Computed properties of TiNi2Si6 (P-3m1)

The starting structure is that of NiSi2 (Fm-3m), with 1/3 of the Ni replaced by Ti in one ordered arrangement.

Method
VASP relaxed the cell in r2SCAN, with PBE PAW potentials (Si, Ti_sv, Ni), a 450 eV cutoff, Gaussian smearing of 0.1 eV. That geometry also served for the hybrid HSE06 (VASP). A copy was also relaxed with PBEsol (GPAW) and the machine-learned potential MACE-MPA-0.

Computing times, on virtual CPUs of a shared Intel Xeon server
Method | k-points | One run
r2SCAN (VASP) | 10×10×3 | not given
r2SCAN (GPAW) | 10×10×3 | 3 min on 4 CPUs
PBEsol (GPAW) | 10×10×3 | 2.2 min on 2 CPUs
TASK (VASP) | 10×10×3 | not given
r2SCAN+rVV10 (VASP) | 10×10×3 | not given
HSE06 (VASP) | 10×10×4 | not given
MACE-MPA-0 | n/a | under 1 s on 1 CPU
PBEsol+DMFT (w2dynamics) | 14×14×4 | not given
One run is the wall time to compute the 9-atom cell from scratch, at fixed geometry with those k-points, plus any analysis of its bands, orbitals and charges, which differs between methods. HSE06 (VASP) takes its exact exchange from every second k-point along each axis. DMFT's k-points and times are for primitive cells, which can have fewer atoms, and one run covers its bands and all the iterations of its loop.

The properties listed below are for a state with no moment on Ni. HSE06 tends to make a metal's bands too wide and its moments too large, so a GGA is often nearer to measurement. The density of states is a broadened average over interpolated bands, and can be 20% or more from the value at the Fermi level itself.

Structure
data_TiNi2Si6
_symmetry_space_group_name_H-M 'P-3m1'
_symmetry_Int_Tables_number 164
_cell_length_a 3.696
_cell_length_b 3.696
_cell_length_c 10.7
_cell_angle_alpha 90
_cell_angle_beta 90
_cell_angle_gamma 120
loop_
_atom_site_label
_atom_site_fract_x
_atom_site_fract_y
_atom_site_fract_z
Si1 0.6667 0.3333 0.0671
Si2 0.3333 0.6667 0.3615
Si3 0 0 0.2442
Ti1 0 0 0.5
Ni1 0.3333 0.6667 0.1484

Properties
Method | Formation energy (eV/atom) | Volume per atom (Å³) | Bulk modulus (GPa) | Density of states at E_F (states/eV per atom)
r2SCAN | −0.328 | 14.06 | n/a | 0.36
HSE06 | n/a | n/a | n/a | 0.27
PBEsol | −0.410 | 14.04 | n/a | 0.40
MACE-MPA-0 | −0.338 | 14.48 | 132 | n/a

It has no band gap in r2SCAN, and the states at the Fermi level are mainly Ti d and Ni d. It has none in HSE06 either. Dynamical mean-field theory (PBEsol+DMFT in w2dynamics; U = 8.5 eV and J = 0.93 eV on Ni d; U = 3.7 eV and J = 0.57 eV on Ti d) describes the paramagnet at 600 K. Such results depend on U and J. The paramagnet is a Fermi liquid. It has a mass enhancement of 1.1 and no large unscreened d moment.

Stability
At 0 K, MACE-MPA-0 finds no imaginary vibration in a supercell of 36 atoms.